Relaxed structures: HfRhGe

Biaxial strain was applied to HfRhGe in the (10-10) plane. Positive strain is tensile. Indices refer to the conventional cell of the ordered crystal (P-62m). The atoms and the rest of the lattice relaxed, so that the only stress is the imposed one.

HfRhGe (P-62m), -3% biaxial strain in the (10-10) plane, relaxed in r2SCAN (VASP):
{"group": "Amm2", "cell": {"a": 3.796, "b": 11.753, "c": 6.372}, "sites": [["Ge", "2b", 0.5, 0, 0.9995], ["Ge", "4d", 0, 0.1665, 0.499], ["Hf", "2b", 0.5, 0, 0.4292], ["Hf", "4e", 0.5, 0.2105, 0.7953], ["Rh", "2a", 0, 0, 0.7459], ["Rh", "4d", 0, 0.1253, 0.1185]]}

HfRhGe (P-62m), -3% biaxial strain in the (10-10) plane, relaxed in PBEsol (VASP):
{"group": "Amm2", "cell": {"a": 3.768, "b": 11.703, "c": 6.346}, "sites": [["Ge", "2b", 0.5, 0, 0.9987], ["Ge", "4d", 0, 0.1666, 0.4994], ["Hf", "2b", 0.5, 0, 0.4273], ["Hf", "4e", 0.5, 0.2099, 0.7957], ["Rh", "2a", 0, 0, 0.7466], ["Rh", "4d", 0, 0.1246, 0.1186]]}

HfRhGe (P-62m), -1.5% biaxial strain in the (10-10) plane, relaxed in r2SCAN (VASP):
{"group": "Amm2", "cell": {"a": 3.855, "b": 11.555, "c": 6.471}, "sites": [["Ge", "2b", 0.5, 0, 0.9997], ["Ge", "4d", 0, 0.1667, 0.4995], ["Hf", "2b", 0.5, 0, 0.4277], ["Hf", "4e", 0.5, 0.2118, 0.7911], ["Rh", "2a", 0, 0, 0.7488], ["Rh", "4d", 0, 0.1246, 0.1213]]}

HfRhGe (P-62m), -1.5% biaxial strain in the (10-10) plane, relaxed in PBEsol (VASP):
{"group": "Amm2", "cell": {"a": 3.826, "b": 11.508, "c": 6.444}, "sites": [["Ge", "2b", 0.5, 0, 0.9993], ["Ge", "4d", 0, 0.1667, 0.4997], ["Hf", "2b", 0.5, 0, 0.426], ["Hf", "4e", 0.5, 0.2111, 0.7917], ["Rh", "2a", 0, 0, 0.7496], ["Rh", "4d", 0, 0.124, 0.1211]]}

HfRhGe (P-62m), +1.5% biaxial strain in the (10-10) plane, relaxed in r2SCAN (VASP):
{"group": "Amm2", "cell": {"a": 3.972, "b": 11.223, "c": 6.668}, "sites": [["Ge", "2b", 0.5, 0, 0.0006], ["Ge", "4d", 0, 0.1665, 0.5004], ["Hf", "2b", 0.5, 0, 0.4242], ["Hf", "4e", 0.5, 0.214, 0.783], ["Rh", "2a", 0, 0, 0.7543], ["Rh", "4d", 0, 0.124, 0.127]]}

HfRhGe (P-62m), +1.5% biaxial strain in the (10-10) plane, relaxed in PBEsol (VASP):
{"group": "Amm2", "cell": {"a": 3.943, "b": 11.172, "c": 6.641}, "sites": [["Ge", "2b", 0.5, 0, 0.0009], ["Ge", "4d", 0, 0.1664, 0.5003], ["Hf", "2b", 0.5, 0, 0.4227], ["Hf", "4e", 0.5, 0.2131, 0.784], ["Rh", "2a", 0, 0, 0.7555], ["Rh", "4d", 0, 0.1235, 0.1263]]}

HfRhGe (P-62m), +3% biaxial strain in the (10-10) plane, relaxed in r2SCAN (VASP):
{"group": "Amm2", "cell": {"a": 4.031, "b": 11.079, "c": 6.766}, "sites": [["Ge", "2b", 0.5, 0, 0.0015], ["Ge", "4d", 0, 0.1663, 0.5007], ["Hf", "2b", 0.5, 0, 0.4222], ["Hf", "4e", 0.5, 0.2147, 0.7791], ["Rh", "2a", 0, 0, 0.7567], ["Rh", "4d", 0, 0.124, 0.13]]}

HfRhGe (P-62m), +3% biaxial strain in the (10-10) plane, relaxed in PBEsol (VASP):
{"group": "Amm2", "cell": {"a": 4.001, "b": 11.024, "c": 6.739}, "sites": [["Ge", "2b", 0.5, 0, 0.0022], ["Ge", "4d", 0, 0.1661, 0.5003], ["Hf", "2b", 0.5, 0, 0.421], ["Hf", "4e", 0.5, 0.2138, 0.7801], ["Rh", "2a", 0, 0, 0.7581], ["Rh", "4d", 0, 0.1235, 0.1289]]}

HfRhGe (P-62m), +3% biaxial strain in the (10-10) plane, other dimensions held, relaxed in r2SCAN (VASP):
{"group": "Amm2", "cell": {"a": 4.031, "b": 11.378, "c": 6.766}, "sites": [["Ge", "2b", 0.5, 0, 0.9999], ["Ge", "4d", 0, 0.1665, 0.5009], ["Hf", "2b", 0.5, 0, 0.4247], ["Hf", "4e", 0.5, 0.2149, 0.782], ["Rh", "2a", 0, 0, 0.7537], ["Rh", "4d", 0, 0.1243, 0.128]]}

HfRhGe (P-62m), +3% biaxial strain in the (10-10) plane, other dimensions held, relaxed in PBEsol (VASP):
{"group": "Amm2", "cell": {"a": 4.001, "b": 11.332, "c": 6.739}, "sites": [["Ge", "2b", 0.5, 0, 0.0004], ["Ge", "4d", 0, 0.1665, 0.5006], ["Hf", "2b", 0.5, 0, 0.4231], ["Hf", "4e", 0.5, 0.2138, 0.7832], ["Rh", "2a", 0, 0, 0.7551], ["Rh", "4d", 0, 0.1237, 0.1269]]}
